Relaxed structures: Sc2AsPO8

One point defect at a time was put into Sc2AsPO8: O vacancy (next to 1 P); Sc vacancy (site 1 of 2); As-on-Sc antisite (site 2 of 2). The perfect cell has 36 atoms. Its lattice was held, and the atoms relaxed.

Sc2AsPO8 (I-4m2), relaxed in r2SCAN (VASP):
{"group": "I-4m2", "cell": {"a": 6.679, "c": 5.969}, "sites": [["As", "2b", 0, 0, 0.5], ["O", "8i", 0, 0.1883, 0.6881], ["O", "8i", 0, 0.3218, 0.0862], ["P", "2c", 0, 0.5, 0.25], ["Sc", "2a", 0, 0, 0], ["Sc", "2d", 0, 0.5, 0.75]]}

A neutral O vacancy (next to 1 P) in Sc2AsPO8 (I-4m2), 36-atom cell, relaxed in r2SCAN (VASP):
35
Lattice="0 6.6788 0 6.6788 0 0 -3.3394 -3.3394 -8.9531" pbc="T T T"
Sc 3.15 3.339 -8.943
O 1.081 3.339 -8.492
O -1.263 0 -7.832
O 1.259 0 -7.842
Sc 3.338 0 -7.479
P -0.177 3.339 -7.488
O 3.346 -2.093 -7.119
O 3.346 2.093 -7.119
O 0.037 -2.148 -6.447
O 0.037 2.148 -6.447
Sc 0.026 0 -5.961
As 3.355 3.339 -5.976
O 2.189 0 -5.48
O 4.569 0 -5.437
O 4.61 3.339 -4.854
O 2.113 3.339 -4.838
P 3.364 0 -4.488
Sc 0.027 3.339 -4.525
O 0.083 -1.257 -4.068
O 0.083 1.257 -4.068
O 3.341 -1.186 -3.5
O 3.341 1.186 -3.5
As 0.087 0 -2.95
Sc 3.334 3.339 -2.985
O 1.183 3.339 -2.456
O 5.467 3.339 -2.47
O 5.442 0 -1.894
O 1.28 0 -1.736
Sc 3.388 0 -1.548
P -0.02 3.339 -1.499
O 3.31 2.074 -1.118
O 3.31 4.605 -1.118
O -0.029 2.149 -0.515
O -0.029 4.53 -0.515
As 3.333 3.339 0

A neutral O vacancy (next to 1 P) in Sc2AsPO8 (I-4m2), 36-atom cell, relaxed in PBE (Quantum ESPRESSO):
35
Lattice="0 6.7663 0 6.7663 0 0 -3.3832 -3.3832 -9.0069" pbc="T T T"
Sc 3.149 3.383 -8.995
O 1.078 3.383 -8.561
O -1.281 0 -7.854
O 1.272 0 -7.866
Sc 3.379 0 -7.535
P -0.186 3.383 -7.52
O 3.388 -2.122 -7.191
O 3.388 2.122 -7.191
O 0.055 -2.181 -6.461
O 0.055 2.181 -6.461
Sc 0.03 0 -5.991
As 3.408 3.383 -6.014
O 2.231 0 -5.53
O 4.632 0 -5.478
O 4.679 3.383 -4.862
O 2.152 3.383 -4.84
Sc 0.039 3.383 -4.557
P 3.414 0 -4.52
O 0.093 -1.272 -4.113
O 0.093 1.272 -4.113
O 3.386 -1.194 -3.512
O 3.386 1.194 -3.512
As 0.099 0 -2.962
Sc 3.383 3.383 -3.003
O 1.186 3.383 -2.481
O 5.536 3.383 -2.496
O 5.508 0 -1.891
O 1.297 0 -1.704
Sc 3.433 0 -1.579
P -0.029 3.383 -1.51
O 3.349 2.101 -1.151
O 3.349 4.665 -1.151
O -0.04 2.183 -0.507
O -0.04 4.583 -0.507
As 3.373 3.383 -0.002

A neutral Sc vacancy (site 1 of 2) in Sc2AsPO8 (I-4m2), 36-atom cell, spin-polarized, relaxed in r2SCAN (VASP):
{"group": "I-4m2", "cell": {"a": 6.679, "c": 17.906}, "sites": [["As", "2b", 0, 0, 0.5], ["As", "4e", 0, 0, 0.1634], ["O", "8i", 0, 0.1871, 0.5635], ["O", "8i", 0, 0.1874, 0.228], ["O", "8i", 0, 0.2011, 0.8909], ["O", "8i", 0, 0.3205, 0.6965], ["O", "8i", 0, 0.3211, 0.3573], ["O", "8i", 0, 0.3349, 0.0306], ["P", "2d", 0, 0.5, 0.75], ["P", "4f", 0, 0.5, 0.09], ["Sc", "2c", 0, 0.5, 0.25], ["Sc", "4e", 0, 0, 0.3311], ["Sc", "4f", 0, 0.5, 0.5839]]}

A neutral Sc vacancy (site 1 of 2) in Sc2AsPO8 (I-4m2), 36-atom cell, spin-polarized, relaxed in PBE (Quantum ESPRESSO):
{"group": "I-4m2", "cell": {"a": 6.766, "c": 18.014}, "sites": [["As", "2b", 0, 0, 0.5], ["As", "4e", 0, 0, 0.1626], ["O", "8i", 0, 0.187, 0.2289], ["O", "8i", 0, 0.1873, 0.5648], ["O", "8i", 0, 0.2024, 0.8923], ["O", "8i", 0, 0.3211, 0.696], ["O", "8i", 0, 0.3218, 0.3564], ["O", "8i", 0, 0.3337, 0.0312], ["P", "2d", 0, 0.5, 0.75], ["P", "4f", 0, 0.5, 0.0901], ["Sc", "2c", 0, 0.5, 0.25], ["Sc", "4e", 0, 0, 0.3305], ["Sc", "4f", 0, 0.5, 0.5848]]}

A neutral As-on-Sc antisite (site 2 of 2) in Sc2AsPO8 (I-4m2), 36-atom cell, relaxed in r2SCAN (VASP):
36
Lattice="0 6.6788 0 6.6788 0 0 -3.3394 -3.3394 -8.9531" pbc="T T T"
O -1.173 3.327 -8.46
O 1.204 3.324 -8.423
O 1.189 0.038 -7.808
O -1.296 0.077 -7.801
As 3.506 0.172 -7.462
P 0.004 3.348 -7.462
O 3.372 -2.146 -7.116
O 3.411 2.048 -7.123
O -0.021 -2.13 -6.501
O -0.017 2.171 -6.465
Sc 0.027 0.017 -5.953
As 3.366 3.325 -5.968
O 4.462 0.061 -5.481
O 2.048 0.048 -5.316
O 2.088 3.281 -4.873
O 4.6 3.295 -4.828
Sc -0.001 3.341 -4.486
P 3.297 0.011 -4.45
O -0.076 -1.259 -4.133
O -0.076 1.265 -4.071
O 3.369 -1.209 -3.521
O 3.367 1.178 -3.441
As -0.028 -0.023 -2.986
Sc 3.331 3.336 -2.986
O 1.173 3.372 -2.531
O 5.465 3.374 -2.45
O 1.26 -0.071 -1.901
O 5.415 -0.071 -1.838
Sc 3.336 0.004 -1.485
P 0.006 3.302 -1.521
O 3.276 2.093 -1.098
O 3.29 4.605 -1.143
O 0.043 2.053 -0.655
O 0.056 4.467 -0.491
Sc 0.012 0.032 -0.019
As 3.32 3.371 -0.004

A neutral As-on-Sc antisite (site 2 of 2) in Sc2AsPO8 (I-4m2), 36-atom cell, relaxed in PBE (Quantum ESPRESSO):
36
Lattice="0 6.7663 0 6.7663 0 0 -3.3832 -3.3832 -9.0069" pbc="T T T"
O -1.189 3.378 -8.516
O 1.208 3.376 -8.493
O -1.289 0.045 -7.821
O 1.226 0.026 -7.834
As 3.511 0.133 -7.507
P 0.003 3.391 -7.507
O 3.404 -2.152 -7.18
O 3.422 2.1 -7.193
O -0.013 -2.17 -6.521
O -0.011 2.2 -6.498
Sc 0.028 0.013 -5.989
As 3.4 3.381 -6.003
O 4.528 0.048 -5.504
O 2.095 0.038 -5.385
O 2.114 3.346 -4.868
O 4.657 3.352 -4.838
P 3.341 0.01 -4.476
Sc -0.003 3.384 -4.514
O -0.059 -1.277 -4.174
O -0.06 1.277 -4.132
O 3.397 -1.213 -3.518
O 3.394 1.193 -3.458
As -0.024 -0.018 -3.004
Sc 3.374 3.379 -3.004
O 1.188 3.399 -2.549
O 5.548 3.402 -2.489
O 1.272 -0.054 -1.875
O 5.484 -0.054 -1.833
Sc 3.378 0.002 -1.493
P 0.005 3.346 -1.532
O 3.347 4.662 -1.169
O 3.341 2.119 -1.139
O 0.033 2.1 -0.622
O 0.043 4.533 -0.503
Sc 0.008 0.033 -0.018
As 3.376 3.405 -0.004
